Relaxed structures: ScMn2

Films of ScMn2 with (10-10) faces were cut to different thicknesses. Each has the bulk's composition, and bare surfaces. The in-plane lattice was held at the bulk's, and all atoms relaxed.

ScMn2 (P63/mmc), relaxed in PBEsol (VASP):
{"group": "P6_3/mmc", "cell": {"a": 4.828, "c": 7.936}, "sites": [["Mn", "2a", 0, 0, 0], ["Mn", "6h", 0.1709, 0.3419, 0.75], ["Sc", "4f", "1/3", "2/3", 0.0628]]}

The (10-10) surface of ScMn2 (P63/mmc), 4.2 Å film, relaxed in PBEsol (VASP) (doubtful):
12
Lattice="4.8277 0 0 0 7.936 0 0 0 15.8642" pbc="T T F"
Sc 0 0.366 6.414
Sc 0 3.602 6.414
Mn 2.414 1.984 6.828
Mn 1.011 5.952 7.472
Mn 3.817 5.952 7.472
Mn 2.414 0 7.932
Mn 2.414 3.968 7.932
Mn 1.011 1.984 8.392
Mn 3.817 1.984 8.392
Mn 2.414 5.952 9.037
Sc 0 4.334 9.45
Sc 0 7.57 9.45

The (10-10) surface of ScMn2 (P63/mmc), 8.4 Å film, relaxed in PBEsol (VASP) (doubtful):
24
Lattice="4.8277 0 0 0 7.936 0 0 0 20.0507" pbc="T T F"
Sc 0 0.363 6.434
Sc 0 3.605 6.434
Mn 2.414 1.984 6.863
Mn 1.16 5.952 7.323
Mn 3.668 5.952 7.323
Mn 2.414 4.092 7.822
Mn 2.414 7.812 7.822
Mn 1.121 1.984 8.58
Mn 3.707 1.984 8.58
Sc 0 4.482 9.351
Sc 0 7.422 9.351
Mn 2.414 5.952 9.473
Mn 0 1.984 10.578
Sc 2.414 0.514 10.7
Sc 2.414 3.454 10.7
Mn 1.293 5.952 11.47
Mn 3.535 5.952 11.47
Mn 0 0.124 12.229
Mn 0 3.844 12.229
Mn 1.254 1.984 12.727
Mn 3.574 1.984 12.727
Mn 0 5.952 13.187
Sc 2.414 4.331 13.616
Sc 2.414 7.573 13.616

The (10-10) surface of ScMn2 (P63/mmc), 12.6 Å film, relaxed in PBEsol (VASP) (doubtful):
36
Lattice="4.8277 0 0 0 7.936 0 0 0 24.2371" pbc="T T F"
Sc 0 0.364 6.429
Sc 0 3.604 6.429
Mn 2.414 1.984 6.895
Mn 1.157 5.952 7.31
Mn 3.671 5.952 7.31
Mn 2.414 4.099 7.829
Mn 2.414 7.805 7.829
Mn 1.103 1.984 8.591
Mn 3.725 1.984 8.591
Sc 0 4.468 9.325
Sc 0 7.436 9.325
Mn 2.414 5.952 9.486
Sc 2.414 0.508 10.701
Mn 0 1.984 10.693
Sc 2.414 3.46 10.701
Mn 1.222 5.952 11.426
Mn 3.605 5.952 11.426
Mn 0 0 12.119
Mn 0 3.968 12.119
Mn 1.222 1.984 12.811
Mn 3.605 1.984 12.811
Sc 2.414 4.476 13.536
Mn 0 5.952 13.544
Sc 2.414 7.428 13.536
Mn 2.414 1.984 14.751
Sc 0 0.5 14.912
Sc 0 3.468 14.912
Mn 1.103 5.952 15.646
Mn 3.725 5.952 15.646
Mn 2.414 0.131 16.408
Mn 2.414 3.837 16.408
Mn 1.157 1.984 16.927
Mn 3.671 1.984 16.927
Mn 2.414 5.952 17.342
Sc 0 4.332 17.808
Sc 0 7.572 17.808
